Relaxed structures: C8H12Cl4N4O2V2

Hydrostatic pressure was applied to C8H12Cl4N4O2V2. The atoms and the lattice relaxed at each pressure.

C8H12Cl4N4O2V2 (P-1), spin-polarized, relaxed in r2SCAN+D3(BJ) (our DFT code):
{"group": "P-1", "cell": {"a": 6.739, "b": 7.782, "c": 8.606, "alpha": 86.98, "beta": 69.49, "gamma": 76.96}, "sites": [["C", "2i", 0.0012, 0.4116, 0.2928], ["C", "2i", 0.1245, 0.7513, 0.0302], ["C", "2i", 0.1302, 0.6925, 0.5909], ["C", "2i", 0.268, 0.8494, 0.9179], ["Cl", "2i", 0.2928, 0.1626, 0.5338], ["Cl", "2i", 0.4174, 0.3168, 0.8469], ["H", "2i", 0.0309, 0.2218, 0.9894], ["H", "2i", 0.0812, 0.4776, 0.3542], ["H", "2i", 0.0958, 0.791, 0.1572], ["H", "2i", 0.1036, 0.4895, 0.7557], ["H", "2i", 0.1263, 0.3257, 0.1933], ["H", "2i", 0.2002, 0.611, 0.0088], ["N", "2i", 0.2377, 0.775, 0.4989], ["N", "2i", 0.3809, 0.9288, 0.827], ["O", "2i", 0.2138, 0.0093, 0.2512], ["V", "2i", 0.3993, 0.9351, 0.3249]]}

C8H12Cl4N4O2V2 (P-1), spin-polarized, relaxed in rVV10 (our DFT code):
{"group": "P-1", "cell": {"a": 6.766, "b": 7.838, "c": 8.634, "alpha": 87.14, "beta": 69.21, "gamma": 76.61}, "sites": [["C", "2i", 0.0003, 0.5876, 0.7068], ["C", "2i", 0.125, 0.7508, 0.0297], ["C", "2i", 0.1322, 0.6913, 0.5902], ["C", "2i", 0.2692, 0.8488, 0.9179], ["Cl", "2i", 0.2886, 0.1626, 0.536], ["Cl", "2i", 0.4128, 0.3175, 0.851], ["H", "2i", 0.0298, 0.224, 0.9917], ["H", "2i", 0.0824, 0.476, 0.3543], ["H", "2i", 0.0915, 0.792, 0.158], ["H", "2i", 0.106, 0.4866, 0.7534], ["H", "2i", 0.1241, 0.3268, 0.191], ["H", "2i", 0.2029, 0.6102, 0.0091], ["N", "2i", 0.2402, 0.7736, 0.4978], ["N", "2i", 0.3828, 0.9284, 0.8272], ["O", "2i", 0.2095, 0.0093, 0.2505], ["V", "2i", 0.398, 0.935, 0.3237]]}

C8H12Cl4N4O2V2 (P-1), spin-polarized, relaxed in r2SCAN+rVV10 (our DFT code):
{"group": "P-1", "cell": {"a": 6.658, "b": 7.704, "c": 8.584, "alpha": 87.05, "beta": 70.32, "gamma": 77.5}, "sites": [["C", "2i", 0.0069, 0.4167, 0.292], ["C", "2i", 0.117, 0.7535, 0.0244], ["C", "2i", 0.1253, 0.6887, 0.592], ["C", "2i", 0.2664, 0.8505, 0.9145], ["Cl", "2i", 0.2934, 0.1635, 0.5329], ["Cl", "2i", 0.4268, 0.3204, 0.844], ["H", "2i", 0.0385, 0.216, 0.9985], ["H", "2i", 0.0837, 0.4884, 0.3543], ["H", "2i", 0.0882, 0.7924, 0.1519], ["H", "2i", 0.0985, 0.4874, 0.7606], ["H", "2i", 0.1354, 0.33, 0.1959], ["H", "2i", 0.1886, 0.6115, 0.004], ["N", "2i", 0.2334, 0.7723, 0.5001], ["N", "2i", 0.3834, 0.9295, 0.8253], ["O", "2i", 0.207, 0.0088, 0.2512], ["V", "2i", 0.3947, 0.9337, 0.3258]]}

C8H12Cl4N4O2V2 (P-1), spin-polarized, relaxed in HSE06+D3 (VASP):
{"group": "P-1", "cell": {"a": 7.01, "b": 8.011, "c": 8.754, "alpha": 86.93, "beta": 66.86, "gamma": 75.26}, "sites": [["C", "2i", 0.0157, 0.6038, 0.7041], ["C", "2i", 0.1473, 0.703, 0.5884], ["C", "2i", 0.149, 0.7446, 0.0434], ["C", "2i", 0.2736, 0.8461, 0.9251], ["Cl", "2i", 0.2927, 0.1597, 0.5365], ["Cl", "2i", 0.3869, 0.309, 0.8526], ["H", "2i", 0.0045, 0.2409, 0.9671], ["H", "2i", 0.0685, 0.4487, 0.3555], ["H", "2i", 0.1037, 0.312, 0.1895], ["H", "2i", 0.1175, 0.4984, 0.7433], ["H", "2i", 0.1186, 0.7893, 0.1683], ["H", "2i", 0.239, 0.6092, 0.0195], ["N", "2i", 0.2539, 0.7818, 0.4967], ["N", "2i", 0.3733, 0.9272, 0.8302], ["O", "2i", 0.2356, 0.0078, 0.2541], ["V", "2i", 0.4149, 0.9374, 0.3238]]}

C8H12Cl4N4O2V2 (P-1), at 0.5 GPa, spin-polarized, relaxed in r2SCAN+D3(BJ) (our DFT code):
{"group": "P-1", "cell": {"a": 6.561, "b": 7.568, "c": 8.546, "alpha": 87.15, "beta": 71.08, "gamma": 77.86}, "sites": [["C", "2i", 0.0151, 0.4232, 0.2895], ["C", "2i", 0.1104, 0.7555, 0.0184], ["C", "2i", 0.1203, 0.6824, 0.5946], ["C", "2i", 0.2658, 0.8516, 0.9112], ["Cl", "2i", 0.2929, 0.1652, 0.5325], ["Cl", "2i", 0.4348, 0.328, 0.8413], ["H", "2i", 0.0443, 0.2115, 0.009], ["H", "2i", 0.0794, 0.7952, 0.1463], ["H", "2i", 0.0896, 0.4824, 0.767], ["H", "2i", 0.0901, 0.4991, 0.3526], ["H", "2i", 0.1463, 0.334, 0.197], ["H", "2i", 0.1795, 0.6111, 0.9996], ["N", "2i", 0.2308, 0.766, 0.5027], ["N", "2i", 0.3871, 0.9306, 0.8241], ["O", "2i", 0.1991, 0.0064, 0.2526], ["V", "2i", 0.3905, 0.9301, 0.3273]]}

C8H12Cl4N4O2V2 (P-1), at 0.5 GPa, spin-polarized, relaxed in rVV10 (our DFT code):
{"group": "P-1", "cell": {"a": 6.59, "b": 7.618, "c": 8.59, "alpha": 87.38, "beta": 70.8, "gamma": 77.69}, "sites": [["C", "2i", 0.0127, 0.4233, 0.2898], ["C", "2i", 0.111, 0.7542, 0.0202], ["C", "2i", 0.1225, 0.6816, 0.5931], ["C", "2i", 0.2659, 0.8504, 0.9122], ["Cl", "2i", 0.2902, 0.1655, 0.5343], ["Cl", "2i", 0.4307, 0.328, 0.8457], ["H", "2i", 0.0437, 0.216, 0.0077], ["H", "2i", 0.0766, 0.7967, 0.1484], ["H", "2i", 0.0902, 0.4986, 0.3516], ["H", "2i", 0.0932, 0.4815, 0.7654], ["H", "2i", 0.1431, 0.3337, 0.1952], ["H", "2i", 0.1827, 0.6096, 0.0029], ["N", "2i", 0.233, 0.7652, 0.5005], ["N", "2i", 0.387, 0.9297, 0.8244], ["O", "2i", 0.1964, 0.0074, 0.2518], ["V", "2i", 0.3904, 0.9306, 0.3258]]}

C8H12Cl4N4O2V2 (P-1), at 0.5 GPa, spin-polarized, relaxed in r2SCAN+rVV10 (our DFT code):
{"group": "P-1", "cell": {"a": 6.531, "b": 7.556, "c": 8.514, "alpha": 87.11, "beta": 71.32, "gamma": 77.84}, "sites": [["C", "2i", 0.0163, 0.4242, 0.2891], ["C", "2i", 0.1084, 0.7561, 0.0176], ["C", "2i", 0.1194, 0.6819, 0.5952], ["C", "2i", 0.2655, 0.8518, 0.9109], ["Cl", "2i", 0.2923, 0.1657, 0.5327], ["Cl", "2i", 0.4373, 0.3285, 0.8414], ["H", "2i", 0.0465, 0.21, 0.0111], ["H", "2i", 0.0767, 0.7956, 0.1462], ["H", "2i", 0.0889, 0.4817, 0.7685], ["H", "2i", 0.0906, 0.5011, 0.3529], ["H", "2i", 0.1488, 0.335, 0.1969], ["H", "2i", 0.1771, 0.6111, 0.9991], ["N", "2i", 0.2301, 0.7659, 0.5032], ["N", "2i", 0.3881, 0.9306, 0.8242], ["O", "2i", 0.1964, 0.0071, 0.2522], ["V", "2i", 0.3891, 0.9302, 0.3273]]}

C8H12Cl4N4O2V2 (P-1), at 0.5 GPa, spin-polarized, relaxed in HSE06+D3 (VASP):
{"group": "P-1", "cell": {"a": 6.694, "b": 7.681, "c": 8.713, "alpha": 87.52, "beta": 69.65, "gamma": 77.72}, "sites": [["C", "2i", 0.0082, 0.414, 0.2911], ["C", "2i", 0.1245, 0.7505, 0.0276], ["C", "2i", 0.1268, 0.6881, 0.5921], ["C", "2i", 0.2668, 0.8498, 0.9145], ["Cl", "2i", 0.2959, 0.1624, 0.5328], ["Cl", "2i", 0.4197, 0.3235, 0.8411], ["H", "2i", 0.0305, 0.2289, 0.9928], ["H", "2i", 0.0899, 0.4827, 0.3502], ["H", "2i", 0.0941, 0.7968, 0.1518], ["H", "2i", 0.0958, 0.4884, 0.7585], ["H", "2i", 0.1322, 0.3243, 0.1949], ["H", "2i", 0.2037, 0.6097, 0.0098], ["N", "2i", 0.2366, 0.7693, 0.4998], ["N", "2i", 0.3793, 0.9302, 0.8238], ["O", "2i", 0.2144, 0.0044, 0.2555], ["V", "2i", 0.4005, 0.9308, 0.3277]]}

C8H12Cl4N4O2V2 (P-1), at 1 GPa, spin-polarized, relaxed in r2SCAN+D3(BJ) (our DFT code):
{"group": "P-1", "cell": {"a": 6.465, "b": 7.464, "c": 8.487, "alpha": 87.17, "beta": 71.75, "gamma": 77.97}, "sites": [["C", "2i", 0.0228, 0.4282, 0.287], ["C", "2i", 0.1047, 0.7579, 0.0131], ["C", "2i", 0.1162, 0.6773, 0.5977], ["C", "2i", 0.2664, 0.8524, 0.9085], ["Cl", "2i", 0.291, 0.1665, 0.533], ["Cl", "2i", 0.4415, 0.3341, 0.8396], ["H", "2i", 0.0495, 0.2054, 0.0186], ["H", "2i", 0.0717, 0.7975, 0.1419], ["H", "2i", 0.0816, 0.4772, 0.7724], ["H", "2i", 0.0975, 0.5062, 0.3514], ["H", "2i", 0.1562, 0.3371, 0.1965], ["H", "2i", 0.171, 0.6111, 0.9951], ["N", "2i", 0.2295, 0.7608, 0.5058], ["N", "2i", 0.3919, 0.9312, 0.8233], ["O", "2i", 0.1902, 0.0042, 0.2544], ["V", "2i", 0.3863, 0.9272, 0.3288]]}

C8H12Cl4N4O2V2 (P-1), at 1 GPa, spin-polarized, relaxed in rVV10 (our DFT code):
{"group": "P-1", "cell": {"a": 6.485, "b": 7.507, "c": 8.537, "alpha": 87.36, "beta": 71.59, "gamma": 77.89}, "sites": [["C", "2i", 0.0215, 0.429, 0.2869], ["C", "2i", 0.1046, 0.757, 0.0137], ["C", "2i", 0.1177, 0.6757, 0.5966], ["C", "2i", 0.2669, 0.8513, 0.9086], ["Cl", "2i", 0.2884, 0.1666, 0.5347], ["Cl", "2i", 0.439, 0.3344, 0.8432], ["H", "2i", 0.0502, 0.2073, 0.018], ["H", "2i", 0.0701, 0.798, 0.1427], ["H", "2i", 0.0839, 0.4755, 0.7714], ["H", "2i", 0.0991, 0.5063, 0.3499], ["H", "2i", 0.154, 0.3374, 0.1947], ["H", "2i", 0.1717, 0.6099, 0.9963], ["N", "2i", 0.2313, 0.7591, 0.504], ["N", "2i", 0.3929, 0.9302, 0.8231], ["O", "2i", 0.1862, 0.0048, 0.2541], ["V", "2i", 0.3853, 0.9273, 0.3278]]}

C8H12Cl4N4O2V2 (P-1), at 1 GPa, spin-polarized, relaxed in r2SCAN+rVV10 (our DFT code):
{"group": "P-1", "cell": {"a": 6.441, "b": 7.457, "c": 8.46, "alpha": 87.15, "beta": 71.9, "gamma": 77.91}, "sites": [["C", "2i", 0.024, 0.4289, 0.2865], ["C", "2i", 0.1032, 0.7585, 0.0124], ["C", "2i", 0.1156, 0.6769, 0.5984], ["C", "2i", 0.2663, 0.8527, 0.9083], ["Cl", "2i", 0.2903, 0.1668, 0.5335], ["Cl", "2i", 0.4433, 0.3347, 0.8398], ["H", "2i", 0.0511, 0.2039, 0.0204], ["H", "2i", 0.0695, 0.798, 0.1419], ["H", "2i", 0.0807, 0.4766, 0.7738], ["H", "2i", 0.0981, 0.5075, 0.3516], ["H", "2i", 0.1587, 0.3378, 0.1962], ["H", "2i", 0.1694, 0.6113, 0.9944], ["N", "2i", 0.2293, 0.7605, 0.5065], ["N", "2i", 0.3929, 0.9313, 0.8235], ["O", "2i", 0.1877, 0.0046, 0.2544], ["V", "2i", 0.385, 0.9272, 0.3289]]}

C8H12Cl4N4O2V2 (P-1), at 1 GPa, spin-polarized, relaxed in HSE06+D3 (VASP):
{"group": "P-1", "cell": {"a": 6.552, "b": 7.516, "c": 8.641, "alpha": 87.44, "beta": 71.09, "gamma": 78.29}, "sites": [["C", "2i", 0.0186, 0.4232, 0.2887], ["C", "2i", 0.1127, 0.7542, 0.0186], ["C", "2i", 0.1191, 0.6803, 0.595], ["C", "2i", 0.2659, 0.851, 0.9095], ["Cl", "2i", 0.2958, 0.1644, 0.5314], ["Cl", "2i", 0.4339, 0.3313, 0.8369], ["H", "2i", 0.043, 0.2163, 0.0069], ["H", "2i", 0.084, 0.7978, 0.1438], ["H", "2i", 0.086, 0.4796, 0.7648], ["H", "2i", 0.1007, 0.496, 0.3489], ["H", "2i", 0.1445, 0.3315, 0.196], ["H", "2i", 0.1834, 0.6093, 0.0014], ["N", "2i", 0.2312, 0.7625, 0.5029], ["N", "2i", 0.3857, 0.9307, 0.8218], ["O", "2i", 0.202, 0.0027, 0.2556], ["V", "2i", 0.393, 0.9275, 0.3292]]}

C8H12Cl4N4O2V2 (P-1), at 2 GPa, spin-polarized, relaxed in r2SCAN+D3(BJ) (our DFT code):
{"group": "P-1", "cell": {"a": 6.338, "b": 7.338, "c": 8.377, "alpha": 87.21, "beta": 72.41, "gamma": 77.79}, "sites": [["C", "2i", 0.0349, 0.4331, 0.2829], ["C", "2i", 0.0987, 0.7614, 0.0063], ["C", "2i", 0.1114, 0.6707, 0.6029], ["C", "2i", 0.269, 0.8534, 0.9054], ["Cl", "2i", 0.2869, 0.1681, 0.5351], ["Cl", "2i", 0.4474, 0.3425, 0.8386], ["H", "2i", 0.0548, 0.1955, 0.0307], ["H", "2i", 0.0627, 0.8001, 0.1372], ["H", "2i", 0.0683, 0.469, 0.7792], ["H", "2i", 0.1118, 0.5102, 0.3497], ["H", "2i", 0.1615, 0.6116, 0.9879], ["H", "2i", 0.1701, 0.339, 0.1931], ["N", "2i", 0.2303, 0.7527, 0.5112], ["N", "2i", 0.4001, 0.9318, 0.8231], ["O", "2i", 0.1774, 0.0002, 0.2579], ["V", "2i", 0.3811, 0.9226, 0.3313]]}

C8H12Cl4N4O2V2 (P-1), at 2 GPa, spin-polarized, relaxed in rVV10 (our DFT code):
{"group": "P-1", "cell": {"a": 6.358, "b": 7.385, "c": 8.425, "alpha": 87.36, "beta": 72.28, "gamma": 77.78}, "sites": [["C", "2i", 0.0355, 0.4336, 0.2825], ["C", "2i", 0.0985, 0.7608, 0.0063], ["C", "2i", 0.1116, 0.6694, 0.6024], ["C", "2i", 0.2698, 0.8526, 0.9055], ["Cl", "2i", 0.2849, 0.1681, 0.5365], ["Cl", "2i", 0.4459, 0.3432, 0.8413], ["H", "2i", 0.0557, 0.196, 0.0306], ["H", "2i", 0.0614, 0.7998, 0.1376], ["H", "2i", 0.0686, 0.4665, 0.7777], ["H", "2i", 0.1167, 0.5084, 0.348], ["H", "2i", 0.1611, 0.6108, 0.9878], ["H", "2i", 0.1687, 0.3394, 0.1903], ["N", "2i", 0.2312, 0.7513, 0.5102], ["N", "2i", 0.4014, 0.9315, 0.823], ["O", "2i", 0.1732, 0.0001, 0.2578], ["V", "2i", 0.3798, 0.9223, 0.3306]]}

C8H12Cl4N4O2V2 (P-1), at 2 GPa, spin-polarized, relaxed in r2SCAN+rVV10 (our DFT code):
{"group": "P-1", "cell": {"a": 6.32, "b": 7.336, "c": 8.355, "alpha": 87.2, "beta": 72.5, "gamma": 77.71}, "sites": [["C", "2i", 0.0355, 0.4336, 0.2824], ["C", "2i", 0.0978, 0.7619, 0.0059], ["C", "2i", 0.1113, 0.6703, 0.6034], ["C", "2i", 0.2692, 0.8536, 0.9055], ["Cl", "2i", 0.286, 0.1683, 0.5357], ["Cl", "2i", 0.4485, 0.3428, 0.8389], ["H", "2i", 0.0557, 0.1947, 0.0323], ["H", "2i", 0.0607, 0.8008, 0.1373], ["H", "2i", 0.0677, 0.4691, 0.7808], ["H", "2i", 0.1112, 0.5117, 0.3499], ["H", "2i", 0.1609, 0.6118, 0.9876], ["H", "2i", 0.1722, 0.3393, 0.1933], ["N", "2i", 0.2306, 0.7526, 0.5119], ["N", "2i", 0.4011, 0.9319, 0.8234], ["O", "2i", 0.1753, 0.0003, 0.2581], ["V", "2i", 0.3801, 0.9226, 0.3315]]}

C8H12Cl4N4O2V2 (P-1), at 2 GPa, spin-polarized, relaxed in HSE06+D3 (VASP):
{"group": "P-1", "cell": {"a": 6.393, "b": 7.351, "c": 8.517, "alpha": 87.28, "beta": 72.31, "gamma": 78.24}, "sites": [["C", "2i", 0.0318, 0.4312, 0.2845], ["C", "2i", 0.1034, 0.7584, 0.0094], ["C", "2i", 0.1126, 0.6719, 0.6004], ["C", "2i", 0.268, 0.8523, 0.9052], ["Cl", "2i", 0.2925, 0.1664, 0.5322], ["Cl", "2i", 0.444, 0.3408, 0.8346], ["H", "2i", 0.0516, 0.2034, 0.0234], ["H", "2i", 0.072, 0.4697, 0.7737], ["H", "2i", 0.0721, 0.8004, 0.1368], ["H", "2i", 0.1143, 0.5056, 0.3475], ["H", "2i", 0.1608, 0.3364, 0.1944], ["H", "2i", 0.1683, 0.6095, 0.9928], ["N", "2i", 0.2297, 0.7535, 0.5085], ["N", "2i", 0.3952, 0.9315, 0.821], ["O", "2i", 0.1863, 0.9992, 0.258], ["V", "2i", 0.3856, 0.9226, 0.3315]]}
